Tetragonal Cr12FeRu2 from first principles

This crystal was derived from Cr4Ru (I4/m) by replacing 33.3% of the Ru by Fe in an ordered pattern.

Method
Structure relaxed by r2SCAN in the program VASP. Also run on that structure: TM (VASP). Relaxed separately: PBEsol (VASP) and the machine-learned potential PET-OMat-S.

Computing times, on virtual CPUs of a shared Intel Xeon server
Method | k-points | One run
r2SCAN (VASP) | 7×7×7 | not given
r2SCAN (GPAW) | 7×7×7 | 34 min on 8 CPUs
PBEsol (VASP) | 7×7×7 | not given
TM (VASP) | 7×7×7 | not given
PET-OMat-S | n/a | under 1 s on 1 CPU
PBEsol+DMFT (w2dynamics) | 8×8×8 | not given
One run is the wall time to compute the 15-atom cell from scratch, at fixed geometry with those k-points, plus any analysis of its bands, orbitals and charges, which differs between methods. DMFT's k-points and times are for primitive cells, which can have fewer atoms, and one run covers its bands and all the iterations of its loop.

r2SCAN tends to overstate a metal's moments. TM is Tao and Mo's meta-GGA, which comes from an expansion of the density matrix. The density of states is a broadened average over interpolated bands, and can be 20% or more from the value at the Fermi level itself. The spins were started parallel, and another order may lie lower.

Properties
Property | Method and value
Formation energy (eV/atom) | PBEsol gives 0.073, PET-OMat-S gives 0.070
Spin moment per atom (μB) | PBEsol gives 0.11, TM gives 0.16
Volume per atom (Å³) | PBEsol gives 11.43, PET-OMat-S gives 11.85
Bulk modulus (GPa) | PET-OMat-S gives 217
Density of states within 0.4 eV of E_F (states/eV per atom) | PBEsol gives 1.11, TM gives 1.03

Dynamical mean-field theory (PBEsol+DMFT in w2dynamics; U = 4.5 eV and J = 0.7 eV on Cr d; U = 6.6 eV and J = 0.82 eV on Fe d; U = 4.7 eV and J = 0.62 eV on Ru d) describes the paramagnet at 600 K. Such results depend on U and J. The paramagnet is a metal whose quasiparticles are damped, so its mass enhancement is rough. It has a mass enhancement of 1.4 and unscreened d moments of up to 1.0 μB.

Stability
At 0 K, PET-OMat-S finds no imaginary vibration at the zone centre. In r2SCAN it is unstable against its elements.

Structure
The crystal is tetragonal, I4/m (No. 87), with a = 6.400 Å, c = 8.565 Å. Its sites are Cr 8h (0.389, 0.187, 0), 16i (0.103, 0.306, 0.165); Fe 2a (0, 0, 0); Ru 4e (0, 0, 0.333).